Relaxed structures: In

Biaxial strain was applied to pure In in the (001) plane. Positive strain is tensile. The atoms and the rest of the lattice relaxed, so that the only stress is the imposed one.

In (I-43d), relaxed in LDA (CP2K):
{"group": "I-43d", "cell": {"a": 6.692}, "sites": [["In", "12b", 0, 0.25, 0.875]]}

In (I-43d), -1% biaxial strain in the (001) plane, relaxed in r2SCAN (VASP):
{"group": "I-42d", "cell": {"a": 6.76, "c": 6.907}, "sites": [["In", "4b", 0, 0, 0.5], ["In", "8d", 0.1243, 0.75, 0.125]]}

In (I-43d), -1% biaxial strain in the (001) plane, relaxed in PBEsol (VASP):
{"group": "I-42d", "cell": {"a": 6.692, "c": 6.841}, "sites": [["In", "4b", 0, 0, 0.5], ["In", "8d", 0.1238, 0.75, 0.125]]}

In (I-43d), -1% biaxial strain in the (001) plane, relaxed in LDA (CP2K):
{"group": "I-42d", "cell": {"a": 6.625, "c": 6.769}, "sites": [["In", "4b", 0, 0, 0.5], ["In", "8d", 0.1241, 0.75, 0.125]]}

In (I-43d), -2% biaxial strain in the (001) plane, relaxed in r2SCAN (VASP):
{"group": "I-42d", "cell": {"a": 6.691, "c": 7.03}, "sites": [["In", "4b", 0, 0, 0.5], ["In", "8d", 0.1228, 0.75, 0.125]]}

In (I-43d), -2% biaxial strain in the (001) plane, relaxed in PBEsol (VASP):
{"group": "I-42d", "cell": {"a": 6.625, "c": 6.988}, "sites": [["In", "4b", 0, 0, 0.5], ["In", "8d", 0.1213, 0.75, 0.125]]}

In (I-43d), -2% biaxial strain in the (001) plane, relaxed in LDA (CP2K):
{"group": "I-42d", "cell": {"a": 6.558, "c": 6.908}, "sites": [["In", "4b", 0, 0, 0.5], ["In", "8d", 0.1219, 0.75, 0.125]]}

In (I-43d), -3% biaxial strain in the (001) plane, relaxed in r2SCAN (VASP):
{"group": "I-42d", "cell": {"a": 6.623, "c": 7.155}, "sites": [["In", "4b", 0, 0, 0.5], ["In", "8d", 0.1211, 0.75, 0.125]]}

In (I-43d), -3% biaxial strain in the (001) plane, relaxed in PBEsol (VASP):
{"group": "I-42d", "cell": {"a": 6.557, "c": 7.121}, "sites": [["In", "4b", 0, 0, 0.5], ["In", "8d", 0.1189, 0.75, 0.125]]}

In (I-43d), -3% biaxial strain in the (001) plane, relaxed in LDA (CP2K):
{"group": "I-42d", "cell": {"a": 6.491, "c": 7.036}, "sites": [["In", "4b", 0, 0, 0.5], ["In", "8d", 0.1199, 0.75, 0.125]]}

In (I-43d), -3% biaxial strain in the (001) plane, other dimensions held, relaxed in r2SCAN (VASP):
{"group": "I-42d", "cell": {"a": 6.623, "c": 6.828}, "sites": [["In", "4b", 0, 0, 0.5], ["In", "8d", 0.1236, 0.75, 0.125]]}

In (I-43d), -3% biaxial strain in the (001) plane, other dimensions held, relaxed in PBEsol (VASP):
{"group": "I-42d", "cell": {"a": 6.557, "c": 6.76}, "sites": [["In", "4b", 0, 0, 0.5], ["In", "8d", 0.1232, 0.75, 0.125]]}

In (I-43d), -3% biaxial strain in the (001) plane, other dimensions held, relaxed in LDA (CP2K):
{"group": "I-42d", "cell": {"a": 6.491, "c": 6.692}, "sites": [["In", "4b", 0, 0, 0.5], ["In", "8d", 0.1233, 0.75, 0.125]]}
